Relaxed structures: IrCo7

In IrCo7, one Co atom in 28 (next to 12 Co) was replaced by Ni or Cu. All runs used one cell of 32 atoms, in which the atoms and the lattice relaxed.

IrCo7 (Fm-3m), spin-polarized, relaxed in PBEsol (our DFT code):
{"group": "Fm-3m", "cell": {"a": 7.053}, "sites": [["Co", "4a", 0, 0, 0], ["Co", "24d", 0, 0.25, 0.25], ["Ir", "4b", 0, 0, 0.5]]}

Ni substituting for Co (next to 12 Co) in IrCo7 (Fm-3m), 1 in 28, spin-polarized, relaxed in PBEsol (our DFT code):
{"group": "Pm-3m", "cell": {"a": 7.053}, "sites": [["Co", "3c", 0, 0.5, 0.5], ["Co", "12i", 0, 0.2503, 0.2503], ["Co", "12j", 0.25, 0.25, 0.5], ["Ir", "1b", 0.5, 0.5, 0.5], ["Ir", "3d", 0, 0, 0.5], ["Ni", "1a", 0, 0, 0]]}

Ni substituting for Co (next to 12 Co) in IrCo7 (Fm-3m), 1 in 28, spin-polarized, relaxed in r2SCAN (VASP):
{"group": "Pm-3m", "cell": {"a": 7.166}, "sites": [["Co", "3c", 0, 0.5, 0.5], ["Co", "12i", 0, 0.25, 0.25], ["Co", "12j", 0.25, 0.25, 0.5], ["Ir", "1b", 0.5, 0.5, 0.5], ["Ir", "3d", 0, 0, 0.5], ["Ni", "1a", 0, 0, 0]]}

Cu substituting for Co (next to 12 Co) in IrCo7 (Fm-3m), 1 in 28, spin-polarized, relaxed in PBEsol (our DFT code):
{"group": "Pm-3m", "cell": {"a": 7.058}, "sites": [["Co", "3c", 0, 0.5, 0.5], ["Co", "12i", 0, 0.2518, 0.2518], ["Co", "12j", 0.2501, 0.2501, 0.5], ["Cu", "1a", 0, 0, 0], ["Ir", "1b", 0.5, 0.5, 0.5], ["Ir", "3d", 0, 0, 0.5]]}

Cu substituting for Co (next to 12 Co) in IrCo7 (Fm-3m), 1 in 28, spin-polarized, relaxed in r2SCAN (VASP):
{"group": "Pm-3m", "cell": {"a": 7.174}, "sites": [["Co", "3c", 0, 0.5, 0.5], ["Co", "12i", 0, 0.2519, 0.2519], ["Co", "12j", 0.2504, 0.2504, 0.5], ["Cu", "1a", 0, 0, 0], ["Ir", "1b", 0.5, 0.5, 0.5], ["Ir", "3d", 0, 0, 0.5]]}
